Crystal record: Li6V2CrF18 (C2/m)

The starting structure is that of Li2VF6 (C2/m), with the V on one of its sites replaced by Cr.

VASP relaxed the atoms and the lattice in PBE+U, with PBE PAW potentials (Li_sv, F, V_pv, Cr_pv), a 520 eV cutoff, Gaussian smearing of 0.05 eV, U = 3.25 eV on V d, U = 3.7 eV on Cr d and 3×3×5 k-points along the computed cell's own vectors. r2SCAN was run once at that geometry, with no U, from the same starting spins. Its potential for Cr has the 3p shell in the core. The spins are collinear and spin–orbit coupling is left out, so no moment has an orbital part. An atom's moment is the part within a sphere round it, so the atoms' moments needn't add up to the cell's. In a test, such moments on V to Ni lay typically 0.2 to 0.4 μB from measured ordered moments. In a test, a search of spin orders like the one below ended with antiparallel spins for three in four known antiferromagnets, and with parallel ones for seven in eight ferromagnets.

Computing times, on virtual CPUs of a shared Intel Xeon server
Method | k-points | Work | Runs | Total CPU time
PBE+U (VASP) | 3×3×5 | 1 cell of 27 atoms, relaxed | 11 | 15 h
r2SCAN (VASP) | 3×3×5 | 1 cell of 27 atoms, fixed geometry | 1 | 3.8 h
A total includes any relaxation, mostly from another method's geometry, and further runs for band edges, spin states, other properties or references, whose cells and meshes can differ.

The PBE+U formation energy is against the pure elements, each relaxed by the same method but with no U on V or Cr. It includes the fitted corrections of Wang et al. (2021) that the Materials Project uses: −0.462 eV for each F, −1.700 eV for each V and −1.999 eV for each Cr. In a test on known compounds, such values lay typically 0.05 eV per atom from measured enthalpies, and over 0.18 in one case of ten. It doesn't show whether the crystal is stable against other compounds.

Property | Method and value
Net spin moment of the 27-atom cell | PBE+U gives 4.00 μB, r2SCAN gives 4.00 μB
Formation energy | PBE+U gives −3.073 eV/atom
Volume | PBE+U gives 11.00 Å³ per atom

In PBE+U the state given has parallel spins, and a gap at the computed k-points. Its spins started with sizes of 3 μB on V and 4 μB on Cr. The crystal was first relaxed from a start with parallel spins, and two other patterns of signs were then tried at that geometry. The first state is the one given. The nearest other had antiparallel spins that don't cancel, with a net moment of 2.13 μB for this cell, and lay 203 meV per atom of Cr or V above it. An order that wasn't tried may lie lower. The relaxation kept the symmetry of the atoms and their starting spins. Any distortions of under 0.02 Å were then averaged out.

The crystal is monoclinic (C2/m). Its 27-atom cell in JSON:
{"lattice_angstrom": [[7.5511, -4.3267, -0.0121], [7.5511, 4.3267, -0.0121], [-0.0374, 0.0, 4.5437]], "species": ["Li", "Li", "Li", "Li", "Li", "Li", "F", "F", "F", "F", "F", "F", "F", "F", "F", "F", "F", "F", "F", "F", "F", "F", "F", "F", "V", "V", "Cr"], "fractional": [[0.6591, 0.9966, 0.9895], [0.3409, 0.0034, 0.0105], [0.0034, 0.3409, 0.0105], [0.656, 0.344, 0.0], [0.9966, 0.6591, 0.9895], [0.344, 0.656, 0.0], [0.7884, 0.1059, 0.7859], [0.4333, 0.1291, 0.7534], [0.535, 0.2325, 0.2705], [0.1048, 0.1048, 0.7882], [0.2296, 0.2296, 0.2662], [0.4365, 0.4365, 0.7578], [0.8941, 0.2116, 0.2141], [0.2325, 0.535, 0.2705], [0.1291, 0.4333, 0.7534], [0.8709, 0.5667, 0.2466], [0.7675, 0.465, 0.7295], [0.1059, 0.7884, 0.7859], [0.5635, 0.5635, 0.2422], [0.8952, 0.8952, 0.2118], [0.7704, 0.7704, 0.7338], [0.465, 0.7675, 0.7295], [0.5667, 0.8709, 0.2466], [0.2116, 0.8941, 0.2141], [0.3331, 0.3331, 0.5085], [0.6669, 0.6669, 0.4915], [0.0, 0.0, 0.0]]}

Spin moments in μB, in the same order of atoms:
PBE+U: 0.00 0.00 0.00 0.00 0.00 0.00 0.00 −0.01 −0.01 0.00 0.00 0.00 0.00 −0.01 −0.01 −0.01 −0.01 0.00 0.00 0.00 0.00 −0.01 −0.01 0.00 0.99 0.99 2.00
r2SCAN: 0.00 0.00 0.00 0.00 0.00 0.00 0.00 −0.01 −0.01 −0.01 0.00 0.00 0.00 −0.01 −0.01 −0.01 −0.01 0.00 0.00 −0.01 0.00 −0.01 −0.01 0.00 0.88 0.88 2.22